Relaxed structures: Cd26FeS27

A second Fe atom was put on Cd sites at different distances from the first, in Fe-doped CdS. All runs used one cell of 54 atoms, in which the atoms and the lattice relaxed.

Cd26FeS27 (Fm-3m), spin-polarized, relaxed in r2SCAN:
{"group": "Fm-3m", "cell": {"a": 16.327}, "sites": [["Cd", "24e", 0, 0, 0.3337], ["Cd", "32f", 0.1669, 0.1669, 0.3331], ["Cd", "48h", 0, 0.1666, 0.1666], ["Fe", "4a", 0, 0, 0], ["S", "4b", 0, 0, 0.5], ["S", "24e", 0, 0, 0.1567], ["S", "32f", 0.1664, 0.1664, 0.1664], ["S", "48i", 0, 0.1663, 0.3337]]}

Cd26FeS27 (Fm-3m), spin-polarized, relaxed in PBEsol:
{"group": "Fm-3m", "cell": {"a": 16.154}, "sites": [["Cd", "24e", 0, 0, 0.3331], ["Cd", "32f", 0.1667, 0.1667, 0.3333], ["Cd", "48h", 0, 0.1665, 0.1665], ["Fe", "4a", 0, 0, 0], ["S", "4b", 0, 0, 0.5], ["S", "24e", 0, 0, 0.1563], ["S", "32f", 0.1664, 0.1664, 0.1664], ["S", "48i", 0, 0.1664, 0.3336]]}

Cd25Fe2S27 (Imm2), close pair, spin-polarized, relaxed in r2SCAN:
{"group": "Imm2", "cell": {"a": 11.527, "b": 16.303, "c": 11.502}, "sites": [["Cd", "2a", 0, 0, 0.6667], ["Cd", "4c", 0.1667, 0.5, 0.4988], ["Cd", "4c", 0.1667, 0.5, 0.8345], ["Cd", "4c", 0.1706, 0.5, 0.1667], ["Cd", "4d", 0, 0.333, "2/3"], ["Cd", "4d", 0, 0.3338, 0.3329], ["Cd", "4d", 0, 0.3338, 0.0004], ["Cd", "8e", 0.1658, 0.1656, 0.834], ["Cd", "8e", 0.1658, 0.1656, 0.4994], ["Cd", "8e", 0.1675, 0.1666, 0.1667], ["Fe", "2a", 0, 0, 0.0128], ["Fe", "2a", 0, 0, 0.3207], ["S", "2b", 0, 0.5, 0.0021], ["S", "2b", 0, 0.5, 0.3311], ["S", "2b", 0, 0.5, 0.6667], ["S", "4c", 0.1575, 0, 0.1667], ["S", "4c", 0.1632, 0, 0.4943], ["S", "4c", 0.1632, 0, 0.839], ["S", "4d", 0, 0.1535, 0.0012], ["S", "4d", 0, 0.1536, 0.3322], ["S", "4d", 0, 0.1658, 0.6667], ["S", "8e", 0.1647, 0.3313, 0.1667], ["S", "8e", 0.1653, 0.3322, 0.8345], ["S", "8e", 0.1653, 0.3322, 0.4989]]}

Cd25Fe2S27 (I4mm), middle pair, spin-polarized, relaxed in r2SCAN:
{"group": "I4mm", "cell": {"a": 11.501, "c": 16.37}, "sites": [["Cd", "2a", 0, 0, 0.6726], ["Cd", "8c", 0.1638, 0.1638, 0.1666], ["Cd", "8c", 0.1687, 0.1687, 0.834], ["Cd", "8c", 0.1692, 0.1692, 0.5004], ["Cd", "8d", 0, 0.3318, 0.3329], ["Cd", "8d", 0, 0.3323, 0.9996], ["Cd", "8d", 0, 0.3338, 0.6665], ["Fe", "2a", 0, 0, 0.3542], ["Fe", "2a", 0, 0, 0.9961], ["S", "2a", 0, 0, 0.1438], ["S", "2a", 0, 0, 0.499], ["S", "2a", 0, 0, 0.845], ["S", "8c", 0.1554, 0.1554, 0.3317], ["S", "8c", 0.1648, 0.1648, 0.9975], ["S", "8c", 0.1661, 0.1661, 0.6694], ["S", "8d", 0, 0.3314, 0.5003], ["S", "8d", 0, 0.3328, 0.1653], ["S", "8d", 0, 0.3346, 0.8331]]}

Cd25Fe2S27 (I4mm), middle pair, spin-polarized, relaxed in PBEsol:
{"group": "I4mm", "cell": {"a": 11.376, "c": 16.201}, "sites": [["Cd", "2a", 0, 0, 0.6735], ["Cd", "8c", 0.1636, 0.1636, 0.1668], ["Cd", "8c", 0.1692, 0.1692, 0.8338], ["Cd", "8c", 0.1702, 0.1702, 0.5006], ["Cd", "8d", 0, 0.3321, 0.3327], ["Cd", "8d", 0, 0.3326, 0.9996], ["Cd", "8d", 0, 0.3338, 0.6666], ["Fe", "2a", 0, 0, 0.3576], ["Fe", "2a", 0, 0, 0.9944], ["S", "2a", 0, 0, 0.14], ["S", "2a", 0, 0, 0.4999], ["S", "2a", 0, 0, 0.8456], ["S", "8c", 0.1516, 0.1516, 0.3321], ["S", "8c", 0.162, 0.162, 0.9967], ["S", "8c", 0.1668, 0.1668, 0.6696], ["S", "8d", 0, 0.3306, 0.5003], ["S", "8d", 0, 0.3322, 0.1651], ["S", "8d", 0, 0.3345, 0.8332]]}

Cd25Fe2S27 (R3m), far pair, spin-polarized, relaxed in r2SCAN:
{"group": "R3m", "cell": {"a": 11.522, "c": 28.163}, "sites": [["Cd", "3a", 0, 0, 0.3333], ["Cd", "9b", 0.1103, 0.5552, 0.8891], ["Cd", "9b", 0.1106, 0.2212, 0.8893], ["Cd", "9b", 0.1109, 0.2219, 0.5561], ["Cd", "9b", 0.2212, 0.1106, 0.7774], ["Cd", "9b", 0.2218, 0.4437, 0.1109], ["Cd", "9b", 0.2219, 0.1109, 0.1105], ["Cd", "18c", 0.0005, 0.3333, 0.6667], ["Fe", "3a", 0, 0, 0.6674], ["Fe", "3a", 0, 0, 0.9992], ["S", "3a", 0, 0, 0.1668], ["S", "3a", 0, 0, 0.4999], ["S", "3a", 0, 0, 0.8333], ["S", "9b", 0.1061, 0.2122, 0.7194], ["S", "9b", 0.1063, 0.2127, 0.0533], ["S", "9b", 0.1111, 0.2221, 0.389], ["S", "9b", 0.2122, 0.1061, 0.9472], ["S", "9b", 0.2127, 0.1063, 0.6134], ["S", "9b", 0.2221, 0.1111, 0.2777], ["S", "18c", 0, 0.3333, 0.1667]]}
